BaSrCuSi2O7 (P21)

This crystal was derived from Ba2CuSi2O7 (P-421m) by replacing 50% of the Ba by Sr in an ordered pattern.

The geometry is from HSE06 (our DFT code, 420 eV cutoff) under symmetry constraints. Values from r2SCAN (our DFT code) follow a separate relaxation.

Computing times, on virtual CPUs of a shared AMD EPYC server
Method | k-points | One run
HSE06 (our DFT code) | 2×2×3 | 2.8 min on 2 CPUs
r2SCAN (our DFT code) | 3×3×4 | 2.8 min on 2 CPUs
r2SCAN-L (VASP) | 3×3×4 | not given
r2SCAN+D4 (our DFT code) | 3×3×4 | 67 s on 2 CPUs
r2SCAN0 (our DFT code) | 2×2×3 | 2.4 min on 4 CPUs
One run is the wall time to compute the 24-atom cell from scratch, at fixed geometry with those k-points, plus any analysis of its bands, orbitals and charges, which differs between methods. Semilocal runs correct the energies, forces and stresses of HSE06 (our DFT code) and r2SCAN0 (our DFT code) for a coarse k-mesh, and a single run's time leaves them out.

The HSE06 k-mesh is coarse, which can put its gap about 0.1 eV off. Bulk BaSrCuSi2O7 was computed with parallel spins. At its relaxed geometry under PBEsol, one antiparallel start ends within 15 meV per magnetic atom, so the true order is left open. That test may not hold for HSE06, which finds much larger moments.

data_BaSrCuSi2O7
_symmetry_space_group_name_H-M 'P21'
_symmetry_Int_Tables_number 4
_cell_length_a 5.174
_cell_length_b 8.221
_cell_length_c 8.231
_cell_angle_alpha 90
_cell_angle_beta 90.72
_cell_angle_gamma 90
loop_
_atom_site_label
_atom_site_fract_x
_atom_site_fract_y
_atom_site_fract_z
O1 0.1414 0.9991 0.2605
O2 0.727 0.1338 0.3998
O3 0.2821 0.3631 0.8678
O4 0.8545 0.4209 0.0467
O5 0.1665 0.3051 0.3394
O6 0.1837 0.08 0.563
O7 0.17 0.6964 0.1788
Si1 0.0362 0.1346 0.3965
Si2 0.0269 0.8643 0.1261
Cu1 0.0036 0.4997 0.2511
Sr1 0.4922 0.3329 0.582
Ba1 0.5114 0.1701 0.0871

Property | HSE06 | r2SCAN
Band gap (eV) | 3.62 | 1.22
Formation energy (eV/atom) | −2.707 | −2.813
Spin moment per atom (μB) | 0.08 | 0.08
Volume per atom (Å³) | 14.59 | 14.53

r2SCAN0 typically makes a semiconductor's gap 0.7 eV too wide. The hybrid r2SCAN0 in our DFT code disagrees on the band gap, giving 5.32 eV. Local-orbital LDA in the program SIESTA disagrees on the band gap, giving 0.07 eV. PBEsol+DMFT in the program w2dynamics has no result, as its Monte Carlo chains kept copper's hole in too low an orbital.

At 0 K, PBEsol in our DFT code finds no imaginary vibration at the zone centre.